Relaxed structures: MgCdZn2O4

Films of MgCdZn2O4 with (010) faces were cut to different thicknesses. Each has the bulk's composition, and bare surfaces. Indices refer to the conventional cell of the ordered crystal (Amm2). The in-plane lattice was held at the bulk's, and all atoms relaxed.

The (010) surface of MgCdZn2O4 (Amm2), 7.8 Å film, relaxed in PBEsol (Quantum ESPRESSO):
16
Lattice="8.2492 0 0 0 3.3161 0 0 0 19.8838" pbc="T T F"
O 7.868 0 6.476
Zn 4.42 1.658 6.784
Cd 1.396 0 7.463
O 2.821 1.658 7.745
Mg 6.792 0 8.059
O 5.691 1.658 8.152
O 8.154 0 9.49
Zn 4.104 1.658 9.461
O 4.03 0 10.393
Zn 8.228 1.658 10.423
O 1.567 1.658 11.731
Mg 2.667 0 11.825
O 6.946 1.658 12.139
Cd 5.52 0 12.421
Zn 0.296 1.658 13.1
O 3.743 0 13.408

The (010) surface of MgCdZn2O4 (Amm2), 11.8 Å film, relaxed in PBEsol (Quantum ESPRESSO):
24
Lattice="8.2492 0 0 0 3.3161 0 0 0 23.8025" pbc="T T F"
O 7.75 0 6.554
Zn 4.585 1.658 6.849
Cd 1.371 0 7.427
O 2.867 1.658 7.627
Mg 6.823 0 8.239
O 5.691 1.658 8.369
Zn 3.923 1.658 9.43
O 0.109 0 9.475
O 3.852 0 10.418
Zn 0.126 1.658 10.482
Mg 2.512 0 11.901
Cd 5.581 0 11.901
O 1.53 1.658 11.901
O 6.926 1.658 11.901
Zn 0.126 1.658 13.321
O 3.852 0 13.385
O 0.109 0 14.327
Zn 3.923 1.658 14.373
O 5.691 1.658 15.434
Mg 6.823 0 15.564
O 2.867 1.658 16.175
Cd 1.371 0 16.376
Zn 4.585 1.658 16.954
O 7.75 0 17.249
